Relaxed structures: GdPd2In

In GdPd2In, a fraction x of the Pd atoms was replaced by Rh. Every composition used one cell of 12 atoms with 6 of these sites, and the atoms and the lattice relaxed.

GdPd2In (Immm), spin-polarized, relaxed in PBEsol:
{"group": "Immm", "cell": {"a": 4.751, "b": 4.752, "c": 6.751}, "sites": [["Gd", "2a", 0, 0, 0], ["In", "2c", 0, 0, 0.5], ["Pd", "4j", 0, 0.5, 0.2503]]}

GdPd2In (Immm), spin-polarized, relaxed in r2SCAN:
{"group": "Immm", "cell": {"a": 4.794, "b": 4.803, "c": 6.812}, "sites": [["Gd", "2a", 0, 0, 0], ["In", "2c", 0, 0, 0.5], ["Pd", "4j", 0, 0.5, 0.2499]]}

Gd3Pd5RhIn3 (Imm2), spin-polarized, relaxed in r2SCAN:
{"group": "Imm2", "cell": {"a": 4.762, "b": 14.381, "c": 6.796}, "sites": [["Gd", "2b", 0, 0.5, 0.0034], ["Gd", "4d", 0, 0.1647, 0.9982], ["In", "2b", 0, 0.5, 0.498], ["In", "4d", 0, 0.1658, 0.5008], ["Pd", "2a", 0, 0, 0.2496], ["Pd", "4d", 0, 0.3321, 0.7524], ["Pd", "4d", 0, 0.3345, 0.2482], ["Rh", "2a", 0, 0, 0.7499]]}

Gd3Pd5RhIn3 (Imm2), spin-polarized, relaxed in HSE06:
{"group": "Imm2", "cell": {"a": 4.766, "b": 14.424, "c": 6.828}, "sites": [["Gd", "2b", 0, 0.5, 0.0039], ["Gd", "4d", 0, 0.1644, 0.9978], ["In", "2b", 0, 0.5, 0.4979], ["In", "4d", 0, 0.1656, 0.5008], ["Pd", "2a", 0, 0, 0.2492], ["Pd", "4d", 0, 0.3317, 0.7531], ["Pd", "4d", 0, 0.3354, 0.2478], ["Rh", "2a", 0, 0, 0.7498]]}

Gd3Pd2Rh4In3 (Imm2), spin-polarized, relaxed in r2SCAN:
{"group": "Imm2", "cell": {"a": 4.788, "b": 14.386, "c": 6.524}, "sites": [["Gd", "2b", 0, 0.5, 0.002], ["Gd", "4d", 0, 0.1647, 0.9987], ["In", "2b", 0, 0.5, 0.4979], ["In", "4d", 0, 0.1655, 0.5009], ["Pd", "4d", 0, 0.3315, 0.7507], ["Rh", "2a", 0, 0, 0.2493], ["Rh", "2a", 0, 0, 0.7489], ["Rh", "4d", 0, 0.334, 0.2506]]}

Gd3Pd2Rh4In3 (Imm2), spin-polarized, relaxed in HSE06:
{"group": "Imm2", "cell": {"a": 4.807, "b": 14.461, "c": 6.482}, "sites": [["Gd", "2a", 0, 0, 0.9984], ["Gd", "4d", 0, 0.3358, 0.0011], ["In", "2a", 0, 0, 0.5024], ["In", "4d", 0, 0.3351, 0.499], ["Pd", "4d", 0, 0.1694, 0.2488], ["Rh", "2b", 0, 0.5, 0.2514], ["Rh", "2b", 0, 0.5, 0.7513], ["Rh", "4d", 0, 0.1654, 0.7493]]}

Gd3Pd2Rh4In3 (Imm2), spin-polarized, relaxed in HISS:
{"group": "Imm2", "cell": {"a": 4.79, "b": 14.419, "c": 6.489}, "sites": [["Gd", "2b", 0, 0.5, 0.9989], ["Gd", "4d", 0, 0.1642, 0.0008], ["In", "2b", 0, 0.5, 0.5025], ["In", "4d", 0, 0.165, 0.4989], ["Pd", "4d", 0, 0.3301, 0.2487], ["Rh", "2a", 0, 0, 0.2513], ["Rh", "2a", 0, 0, 0.7515], ["Rh", "4d", 0, 0.3352, 0.7495]]}

Gd3PdRh5In3 (Imm2), spin-polarized, relaxed in r2SCAN:
{"group": "Imm2", "cell": {"a": 4.736, "b": 14.209, "c": 6.595}, "sites": [["Gd", "2a", 0, 0, 0.0033], ["Gd", "4d", 0, 0.332, 0.9985], ["In", "2a", 0, 0, 0.4979], ["In", "4d", 0, 0.3321, 0.5011], ["Pd", "2b", 0, 0.5, 0.2501], ["Rh", "2b", 0, 0.5, 0.7496], ["Rh", "4d", 0, 0.1656, 0.25], ["Rh", "4d", 0, 0.1668, 0.75]]}

GdRh2In (I4/mmm), spin-polarized, relaxed in PBEsol:
{"group": "I4/mmm", "cell": {"a": 4.647, "c": 6.592}, "sites": [["Gd", "2a", 0, 0, 0], ["In", "2b", 0, 0, 0.5], ["Rh", "4d", 0, 0.5, 0.25]]}

GdRh2In (started in I4/mmm), spin-polarized, relaxed in r2SCAN:
{"group": "Immm", "cell": {"a": 4.685, "b": 4.687, "c": 6.649}, "sites": [["Gd", "2a", 0, 0, 0], ["In", "2c", 0, 0, 0.5], ["Rh", "4j", 0, 0.5, 0.2501]]}

GdRh2In (started in I4/mmm), spin-polarized, relaxed in HSE06:
{"group": "Immm", "cell": {"a": 4.687, "b": 4.691, "c": 6.635}, "sites": [["Gd", "2a", 0, 0, 0], ["In", "2c", 0, 0, 0.5], ["Rh", "4j", 0, 0.5, 0.2501]]}

GdRh2In (started in I4/mmm), spin-polarized, relaxed in HISS:
{"group": "Immm", "cell": {"a": 4.678, "b": 4.682, "c": 6.613}, "sites": [["Gd", "2a", 0, 0, 0], ["In", "2c", 0, 0, 0.5], ["Rh", "4j", 0, 0.5, 0.25]]}
